Computed properties of V2Al5Fe (P-4m2)

This crystal was built from VNi3 (I4/mmm) by replacing 83.3% of the Ni by Cu in an ordered pattern, then replacing Ni by Fe, then replacing Cu by Al.

How was it computed?
We optimised the atoms and lattice with plane-wave PBEsol in VASP, keeping the symmetry. For comparison we relaxed it with the machine-learned potential MACE-MPA-0.

Computing times, on virtual CPUs of a shared Intel Xeon server
Method | k-points | One run
PBEsol (VASP) | 10×10×7 | not given
MACE-MPA-0 | n/a | under 1 s on 1 CPU
PBEsol+DMFT (w2dynamics) | 12×12×6 | 13 min on 8 CPUs
One run is the wall time to compute the 8-atom cell from scratch, at fixed geometry with those k-points, plus any analysis of its bands, orbitals and charges, which differs between methods. DMFT's k-points and times are for primitive cells, which can have fewer atoms, and one run covers its bands and all the iterations of its loop.

The cell's proportions changed by 51% as it relaxed. The density of states is a broadened average over interpolated bands, and can be 20% or more from the value at the Fermi level itself. Bulk V2Al5Fe was computed with parallel spins. At its relaxed geometry under PBEsol, the lower of two antiparallel starts ends about 65 meV per magnetic atom lower, so the moment, gap and stability given are not the ground state's.

Where are the atoms?
The crystal is tetragonal (P-4m2). Its primitive cell in extended XYZ format, in Å:
8
Lattice="1.8428 1.8428 -2.6062 1.8428 1.8428 2.6062 5.7858 -5.7858 0" pbc="T T T"
V 5.769 -5.769 0
V 4.752 -1.066 0
Al 7.521 -3.835 0
Al 3.001 -3.001 0
Al 5.261 -3.418 1.303
Al 2.368 -0.525 -1.303
Al 2.368 -0.525 1.303
Fe 5.261 -3.418 -1.303

What is known of its stability?
At 0 K, MACE-MPA-0 finds it unstable against strain.

What does the calculation predict?
Formation energy (eV/atom): PBEsol gives −0.203, MACE-MPA-0 gives −0.225
Spin moment per atom (μB): PBEsol gives 0.35
Volume per atom (Å³): PBEsol gives 13.89, MACE-MPA-0 gives 13.88
Density of states at E_F (states/eV per atom): PBEsol gives 0.75

It has no band gap in PBEsol, and the states at the Fermi level are mainly V d and Fe d. OptPBE-vdW in the program VASP has no result, as it relaxes the parent to another structure. r2SCAN in the program VASP has no result, as it relaxes the parent to another structure. Dynamical mean-field theory (PBEsol+DMFT in w2dynamics; U = 6.6 eV and J = 0.82 eV on Fe d; U = 4.9 eV and J = 0.64 eV on V d) describes the paramagnet at 600 K. Such results depend on U and J. The paramagnet is a metal whose quasiparticles are damped, so its mass enhancement is rough. It has a mass enhancement of 1.9 and unscreened d moments of up to 1.2 μB.